Magnetic moments of CoInMnO4 (C2/c)

The starting structure is that of LiCoNiO4 (Imma), with Ni replaced by Mn, and Li replaced by In.

VASP relaxed the atoms and the lattice in PBE+U, with PBE PAW potentials (O, Mn_pv, Co, In_d), a 520 eV cutoff, Gaussian smearing of 0.05 eV, U = 3.9 eV on Mn d, U = 3.32 eV on Co d and 5×5×5 k-points along the computed cell's own vectors. r2SCAN was run once at that geometry, with no U, from the same starting spins. The spins are collinear and spin–orbit coupling is left out, so no moment has an orbital part. An atom's moment is the part within a sphere round it, so the atoms' moments needn't add up to the cell's. In a test, such moments on V to Ni lay typically 0.2 to 0.4 μB from measured ordered moments. In a test, a search of spin orders like the one below ended with antiparallel spins for three in four known antiferromagnets, and with parallel ones for seven in eight ferromagnets.

Computing times, on virtual CPUs of a shared Intel Xeon server
Method | k-points | Work | Runs | Total CPU time
PBE+U (VASP) | 5×5×5 | 1 cell of 14 atoms, relaxed | 44 | 79 h
r2SCAN (VASP) | 5×5×5 | 1 cell of 14 atoms, fixed geometry | 1 | 2.1 h
A total includes any relaxation, mostly from another method's geometry, and further runs for band edges, spin states, other properties or references, whose cells and meshes can differ.

The PBE+U formation energy is against the pure elements, each relaxed by the same method but with no U on Mn or Co. It includes the fitted corrections of Wang et al. (2021) that the Materials Project uses: −0.687 eV for each O, −1.668 eV for each Mn and −1.638 eV for each Co. In a test on known compounds, such values lay typically 0.05 eV per atom from measured enthalpies, and over 0.18 in one case of ten. It doesn't show whether the crystal is stable against other compounds.

The crystal is monoclinic (C2/c). Its 14-atom cell in fractional coordinates:
a, b, c = 6.296, 6.296, 6.086 Å; α, β, γ = 118.53°, 119.92°, 93.22°
O 0.2586 0.2941 0.5113
O 0.2653 0.761 0.54
O 0.7186 0.7261 0.9585
O 0.2806 0.7482 0.9873
O 0.7142 0.2496 0.0113
O 0.7294 0.2369 0.4585
O 0.2761 0.2718 0.04
O 0.7361 0.7037 0.4873
Mn 0.4974 0.4989 0.4993
Mn 0.4974 0.9989 0.9993
Co 0.9974 0.4989 0.4993
Co 0.4974 0.4989 0.9993
In 0.1334 0.885 0.2493
In 0.8613 0.1128 0.7493

Spin moments in μB, in the same order of atoms:
PBE+U: 0.04 0.04 0.04 0.04 0.04 0.04 0.04 0.04 3.90 3.90 2.73 2.73 0.04 0.04
r2SCAN: −0.03 0.04 0.04 −0.03 −0.03 0.04 0.04 −0.03 3.81 3.81 0.98 0.98 0.05 0.05

Net spin moment of the 14-atom cell: PBE+U gives 14.00 μB, r2SCAN gives 10.00 μB
Formation energy: PBE+U gives −1.780 eV/atom
Volume: PBE+U gives 12.10 Å³ per atom

In PBE+U the state given has parallel spins, and a gap at the computed k-points. Its spins started with sizes of 5 μB on Mn and 0.6 μB on Co. The crystal was first relaxed from a start with parallel spins, and two other patterns of signs were then tried at that geometry. The first state was taken further. The nearest other had antiparallel spins that don't cancel, with a net moment of 6.38 μB for this cell, and lay within 1 meV per atom of Co or Mn of it, above or below. So small a difference leaves the true order open. While the symmetry was kept, the lowest of these states had partly filled d levels and no gap. So it was relaxed again with no symmetry, which lets the d orbitals fill otherwise. That lowered it by 129 meV per atom, and gave the structure and values here. The orders weren't compared again. Any distortions of under 0.02 Å were then averaged out. The crystal started in the space group Imma and ended in C2/c. That change may belong to this one state at 0 K, and need not be seen in a sample. r2SCAN reached another spin state than PBE+U did.